Magnetic moments of EuIr4B4 (P42/n)

The starting structure is Materials Project mp-20578.

Method
VASP relaxed the atoms and the lattice in PBE+U, with PBE PAW potentials (B, Eu, Ir), a 520 eV cutoff, Gaussian smearing of 0.1 eV, U = 6 eV on Eu f and 4×4×7 k-points along the computed cell's own vectors. The spins are collinear and spin–orbit coupling is left out, so no moment has an orbital part. An atom's moment is the part within a sphere round it, so the atoms' moments needn't add up to the cell's. In a test, a search of spin orders like the one below ended with antiparallel spins for three in four known antiferromagnets, and with parallel ones for seven in eight ferromagnets.

Computing times, on virtual CPUs of a shared Intel Xeon server
Method | k-points | Work | Runs | Total CPU time
PBE+U (VASP) | 4×4×7 | 1 cell of 18 atoms, relaxed | 4 | 4.1 h
A total includes any relaxation, mostly from another method's geometry, and further runs for band edges, spin states, other properties or references, whose cells and meshes can differ.

The PBE+U formation energy is against the pure elements, each relaxed by the same method, and has no fitted corrections. In a test on known compounds, such values lay typically 0.05 eV per atom from measured enthalpies, and over 0.18 in one case of ten. It doesn't show whether the crystal is stable against other compounds.

Results
Net spin moment of the 18-atom cell: PBE+U gives 13.79 μB
Formation energy: PBE+U gives −0.475 eV/atom
Volume: PBE+U gives 13.17 Å³ per atom

In PBE+U the state given has parallel spins, and no gap or one of under 0.1 eV. Its spins started with sizes of 7 μB on Eu. The crystal was first relaxed from a start with parallel spins, and one other pattern of signs was then tried at that geometry. The first state is the one given. The other had antiparallel spins that cancel, and lay within 1 meV per atom of Eu of it, above or below. So small a difference leaves the true order open. The relaxation kept the symmetry of the atoms and their starting spins. Any distortions of under 0.02 Å were then averaged out.

Structure
The crystal is tetragonal (P42/n). Its 18-atom cell in extended XYZ format, in Å:
18
Lattice="7.7219 0 0 0 7.7219 0 0 0 3.9748" pbc="T T T"
B 2.644 1.71 3.549
B 6.505 5.571 2.413
B 5.571 1.217 1.562
B 2.151 6.505 1.562
B 5.078 6.012 3.549
B 1.217 2.151 2.413
B 6.012 2.644 0.426
B 1.71 5.078 0.426
Eu 0 0 0
Eu 3.861 3.861 1.987
Ir 5.054 6.866 1.565
Ir 2.667 0.856 1.565
Ir 3.005 6.528 3.552
Ir 6.866 2.667 2.41
Ir 6.528 4.717 0.423
Ir 1.193 3.005 0.423
Ir 0.856 5.054 2.41
Ir 4.717 1.193 3.552

Spin moments in μB, in the same order of atoms:
PBE+U: 0.00 0.00 0.00 0.00 0.00 0.00 0.00 0.00 6.67 6.67 −0.02 −0.02 −0.02 −0.02 −0.02 −0.02 −0.02 −0.02

Experiment
The measured lattice constant a is 7.6219 Å (Hiebl et al., 1982), while PBE+U gives 7.722 Å. The measured lattice constant c is 3.9771 Å (Hiebl et al., 1982), while PBE+U gives 3.975 Å.